Relaxed structures: HfTa2C2Si

Shear strain was applied to HfTa2C2Si between [0001] and [1-100]. The strain is the decrease of the right angle between them, in hundredths of a radian. Only the atoms relaxed in the strained cells.

HfTa2C2Si (P3m1), +1.5% shear strain between [0001] and [1-100], relaxed in PBE (GPAW):
{"group": "Cm", "cell": {"a": 5.604, "b": 3.235, "c": 9.067, "beta": 90.86}, "sites": [["C", "2a", 0.164, 0.5, 0.8614], ["C", "2a", 0.3357, 0, 0.1476], ["Hf", "2a", 0.3268, 0, 0.7268], ["Si", "2a", 0.0006, 0, 0.4898], ["Ta", "2a", 0.1731, 0.5, 0.27], ["Ta", "2a", 0.4998, 0.5, 0.0044]]}

HfTa2C2Si (P3m1), +3% shear strain between [0001] and [1-100], relaxed in PBE (GPAW):
{"group": "Cm", "cell": {"a": 5.604, "b": 3.235, "c": 9.068, "beta": 91.72}, "sites": [["C", "2a", 0.162, 0.5, 0.8615], ["C", "2a", 0.3375, 0, 0.1474], ["Hf", "2a", 0.3219, 0, 0.7271], ["Si", "2a", 0.0012, 0, 0.49], ["Ta", "2a", 0.1779, 0.5, 0.2696], ["Ta", "2a", 0.4996, 0.5, 0.0044]]}

HfTa2C2Si (P3m1), +4.5% shear strain between [0001] and [1-100], relaxed in PBE (GPAW):
{"group": "Cm", "cell": {"a": 5.605, "b": 3.235, "c": 9.069, "beta": 92.58}, "sites": [["C", "2a", 0.1603, 0.5, 0.8617], ["C", "2a", 0.3391, 0, 0.1472], ["Hf", "2a", 0.3177, 0, 0.7274], ["Si", "2a", 0.0014, 0, 0.4903], ["Ta", "2a", 0.1821, 0.5, 0.2691], ["Ta", "2a", 0.4994, 0.5, 0.0043]]}
